Relaxed structures: BiSb3Se3Te3

One point defect at a time was put into BiSb3Se3Te3: Se-on-Te antisite (next to 2 Bi and 1 Sb); Te vacancy (next to 1 Bi and 2 Sb); Bi interstitial. The perfect cell has 40 atoms. Its lattice was held, and the atoms relaxed.

BiSb3Se3Te3 (Pm), relaxed in PBE+D3(BJ):
{"group": "Pm", "cell": {"a": 7.224, "b": 4.177, "c": 9.997, "beta": 103.79}, "sites": [["Bi", "1b", 0.112, 0.5, 0.8027], ["Sb", "1a", 0.406, 0, 0.1957], ["Sb", "1a", 0.5935, 0, 0.8092], ["Sb", "1b", 0.8976, 0.5, 0.212], ["Se", "1a", 0.785, 0, 0.3655], ["Se", "1b", 0.2839, 0.5, 0.3476], ["Se", "1b", 0.5071, 0.5, 0.0118], ["Te", "1a", 0.2148, 0, 0.6125], ["Te", "1a", 0.998, 0, 0.011], ["Te", "1b", 0.7021, 0.5, 0.632]]}

A neutral Se-on-Te antisite (next to 2 Bi and 1 Sb) in BiSb3Se3Te3 (Pm), 40-atom cell, relaxed in PBE+D3(BJ):
40
Lattice="4.8288 0 9.7143 -7.2237 8.3542 -0.0088 -7.2237 -8.3542 -0.0088" pbc="T T T"
Te -7.25 -4.161 0.075
Se -10.82 -2.094 0.089
Se -3.591 -2.1 0.112
Te -7.264 0 0.106
Te -0.049 0 0.083
Se -10.82 2.094 0.089
Se -3.591 2.1 0.112
Te -7.25 4.161 0.075
Sb -4.765 -4.185 1.889
Sb -11.995 0 1.879
Sb -4.762 0 1.902
Sb -4.765 4.185 1.889
Sb -8.476 -2.094 2.044
Sb -8.476 2.094 2.044
Sb -1.234 -2.076 2.064
Sb -1.234 2.076 2.064
Se -6.014 -6.292 3.376
Se -6.009 -2.089 3.365
Se -6.009 2.089 3.365
Se -6.014 6.292 3.376
Se -2.424 -4.172 3.539
Se -9.657 0 3.529
Se -2.424 4.172 3.539
Se -2.389 0 3.556
Te -7.138 -4.196 5.931
Te -7.141 0 5.926
Te -7.138 4.196 5.931
Te -3.685 -6.268 6.116
Te -3.651 -2.078 6.124
Te -3.651 2.078 6.124
Te -3.685 6.268 6.116
Se 0.102 0 6.179
Sb -4.874 -4.17 7.838
Bi -8.348 -2.094 7.765
Bi -1.09 -2.06 7.798
Sb -4.879 0 7.834
Sb 2.308 0 7.842
Bi -8.348 2.094 7.765
Bi -1.09 2.06 7.798
Sb -4.874 4.17 7.838

A neutral Te vacancy (next to 1 Bi and 2 Sb) in BiSb3Se3Te3 (Pm), 40-atom cell, relaxed in PBE+D3(BJ):
39
Lattice="4.8288 0 9.7143 -7.2237 8.3542 -0.0088 -7.2237 -8.3542 -0.0088" pbc="T T T"
Se -10.779 -2.172 0.01
Se -3.555 -2.006 0.019
Te -7.176 -8.349 0.086
Te -7.176 -4.183 0.086
Te -7.263 0.007 0.09
Te -7.263 4.17 0.09
Se -10.821 2.089 0.171
Se -3.542 2.089 0.158
Sb -4.715 -4.171 1.912
Sb -11.939 -0.007 1.904
Sb -4.771 0.045 1.925
Sb -4.771 4.132 1.925
Sb -8.433 -2.101 2.048
Sb -8.523 2.089 1.958
Sb -1.209 -2.076 2.056
Sb -1.216 2.089 2.076
Se -5.882 -6.266 3.396
Se -6.01 -2.046 3.388
Se -5.97 2.089 3.372
Se -6.01 6.223 3.388
Se -2.428 -4.139 3.52
Se -9.652 -0.038 3.511
Se -2.382 0.017 3.548
Se -2.382 4.16 3.548
Te -7.034 -4.196 5.958
Te 0.19 0.018 5.967
Te -7.237 0.077 5.977
Te -7.237 4.1 5.977
Te -3.663 2.089 6.135
Te -3.714 -2.068 6.171
Te -3.714 6.245 6.171
Bi -1.735 -6.266 7.537
Bi -8.338 -2.107 7.739
Bi -1.115 -2.07 7.748
Bi -1.094 2.089 7.762
Sb -4.807 -4.182 7.935
Sb -4.934 0.042 7.862
Sb 2.417 0.005 7.943
Sb -4.934 4.135 7.862

A neutral Bi interstitial in BiSb3Se3Te3 (Pm), 40-atom cell, relaxed in PBE+D3(BJ):
41
Lattice="4.8288 0 9.7143 -7.2237 8.3542 -0.0088 -7.2237 -8.3542 -0.0088" pbc="T T T"
Te -7.071 -4.214 0.039
Se -10.852 2.111 0.04
Se -10.88 -2.15 0.083
Se -3.568 -2.067 0.108
Se -3.584 2.23 0.059
Bi -8.383 -1.936 1.589
Sb -4.664 0.032 1.837
Sb -4.902 4.135 1.789
Sb -4.647 -4.098 1.89
Sb -12.024 0.063 1.872
Sb -1.192 2 1.92
Sb -1.192 -2.076 1.981
Sb -8.498 2.181 1.958
Se -5.851 -1.978 3.23
Se -6.008 -6.224 3.313
Se -6.094 2.066 3.287
Se -6 6.334 3.33
Se -9.681 0.173 3.395
Se -2.354 -0.026 3.466
Se -2.321 -4.136 3.556
Se -2.878 3.413 3.631
Sb -8.924 -2.775 4.316
Te 0.115 0.048 5.814
Te -7.117 4.205 5.837
Te -7.052 -0.031 5.869
Te -6.861 -4.1 5.964
Te -3.681 -6.233 6.101
Te -3.633 -2.055 6.148
Te -3.806 1.997 6.212
Te -3.821 6.36 6.291
Bi -8.295 2.053 7.591
Bi -1.105 2.158 7.573
Bi -1.062 -2.03 7.663
Bi -8.328 -2.054 7.798
Sb 2.225 0.167 7.904
Sb -4.981 4.139 7.906
Sb -4.681 -4.186 7.968
Sb -4.868 -0.046 7.955
Te -2.265 0.237 9.617
Te 4.78 0.016 9.702
Te -2.446 4.209 9.672
